Relaxed structures: MoNi9Sb2

In MoNi9Sb2, every Sb atom was replaced by As or Bi. Each began in the structure of MoNi9Sb2, and the atoms and the lattice relaxed within its symmetry.

MoNi9Sb2 (P4/mmm), relaxed in PBEsol (VASP):
{"group": "P4/mmm", "cell": {"a": 3.643, "c": 10.997}, "sites": [["Mo", "1a", 0, 0, 0], ["Ni", "1c", 0.5, 0.5, 0], ["Ni", "2e", 0, 0.5, 0.5], ["Ni", "2h", 0.5, 0.5, 0.3282], ["Ni", "4i", 0, 0.5, 0.1566], ["Sb", "2g", 0, 0, 0.3323]]}

MoNi9As2 (P4/mmm), relaxed in PBEsol (VASP):
{"group": "P4/mmm", "cell": {"a": 3.546, "c": 10.766}, "sites": [["As", "2g", 0, 0, 0.3384], ["Mo", "1a", 0, 0, 0], ["Ni", "1c", 0.5, 0.5, 0], ["Ni", "2e", 0, 0.5, 0.5], ["Ni", "2h", 0.5, 0.5, 0.3332], ["Ni", "4i", 0, 0.5, 0.1651]]}

MoNi9Bi2 (P4/mmm), relaxed in PBEsol (VASP):
{"group": "P4/mmm", "cell": {"a": 3.702, "c": 11.225}, "sites": [["Bi", "2g", 0, 0, 0.3296], ["Mo", "1a", 0, 0, 0], ["Ni", "1c", 0.5, 0.5, 0], ["Ni", "2e", 0, 0.5, 0.5], ["Ni", "2h", 0.5, 0.5, 0.3234], ["Ni", "4i", 0, 0.5, 0.1489]]}

MoNi9As2 (P4/mmm), held on the lattice of MoNi9Sb2, spin-polarized, relaxed in r2SCAN (VASP):
{"group": "P4/mmm", "cell": {"a": 3.657, "c": 11.036}, "sites": [["As", "2g", 0, 0, 0.3367], ["Mo", "1a", 0, 0, 0], ["Ni", "1c", 0.5, 0.5, 0], ["Ni", "2e", 0, 0.5, 0.5], ["Ni", "2h", 0.5, 0.5, 0.3333], ["Ni", "4i", 0, 0.5, 0.162]]}

MoNi9As2 (P4/mmm), held on the lattice of MoNi9Sb2, spin-polarized, relaxed in PBEsol (VASP):
{"group": "P4/mmm", "cell": {"a": 3.643, "c": 10.997}, "sites": [["As", "2g", 0, 0, 0.3395], ["Mo", "1a", 0, 0, 0], ["Ni", "1c", 0.5, 0.5, 0], ["Ni", "2e", 0, 0.5, 0.5], ["Ni", "2h", 0.5, 0.5, 0.3316], ["Ni", "4i", 0, 0.5, 0.1616]]}
